Relaxed structures: PtCuAl

Films of PtCuAl with (010) faces were cut to different thicknesses. Each has the bulk's composition, and bare surfaces. Indices refer to the conventional cell of the ordered crystal (Ima2). The in-plane lattice was held at the bulk's, and all atoms relaxed.

The (010) surface of PtCuAl (Ima2), 6.5 Å film, relaxed in PBE (GPAW):
12
Lattice="5.6098 0 0 0 4.6342 0 0 0 18.5086" pbc="T T F"
Al 3.668 1.159 6.886
Pt 4.629 3.476 7.094
Cu 1.463 2.327 7.284
Cu 1.463 4.625 7.284
Pt 5.162 1.159 8.947
Al 3.248 3.476 9.104
Al 0.444 3.476 9.405
Pt 2.358 1.159 9.562
Cu 4.268 2.327 11.225
Cu 4.268 4.625 11.225
Pt 1.824 3.476 11.414
Al 0.863 1.159 11.623

The (010) surface of PtCuAl (Ima2), 9.8 Å film, relaxed in PBE (GPAW):
18
Lattice="5.6098 0 0 0 4.6342 0 0 0 21.7784" pbc="T T F"
Al 3.609 1.159 6.791
Pt 4.553 3.476 7.007
Cu 1.46 2.329 7.35
Cu 1.46 4.622 7.35
Pt 5.176 1.159 8.729
Al 3.227 3.476 9.017
Al 0.61 3.476 9.608
Pt 2.173 1.159 9.901
Cu 4.377 0 10.889
Cu 4.377 2.317 10.889
Pt 2.173 3.476 11.878
Al 0.61 1.159 12.17
Al 3.227 1.159 12.762
Pt 5.176 3.476 13.049
Cu 1.46 0.012 14.428
Cu 1.46 2.305 14.428
Pt 4.553 1.159 14.772
Al 3.609 3.476 14.988

The (010) surface of PtCuAl (Ima2), 13.1 Å film, relaxed in PBE (GPAW):
24
Lattice="5.6098 0 0 0 4.6342 0 0 0 25.0482" pbc="T T F"
Al 3.665 1.159 6.895
Pt 4.617 3.476 7.095
Cu 1.437 2.328 7.298
Cu 1.437 4.624 7.298
Pt 5.15 1.159 8.954
Al 3.254 3.476 9.107
Al 0.465 3.476 9.483
Pt 2.312 1.159 9.564
Cu 4.282 0.002 11.191
Cu 4.282 2.315 11.191
Pt 1.902 3.476 11.527
Al 0.853 1.159 11.665
Al 3.658 1.159 13.384
Pt 4.707 3.476 13.522
Cu 1.478 0.002 13.857
Cu 1.478 2.315 13.857
Pt 5.117 1.159 15.484
Al 3.27 3.476 15.566
Al 0.449 3.476 15.941
Pt 2.346 1.159 16.094
Cu 4.242 2.328 17.75
Cu 4.242 4.624 17.75
Pt 1.813 3.476 17.954
Al 0.86 1.159 18.153
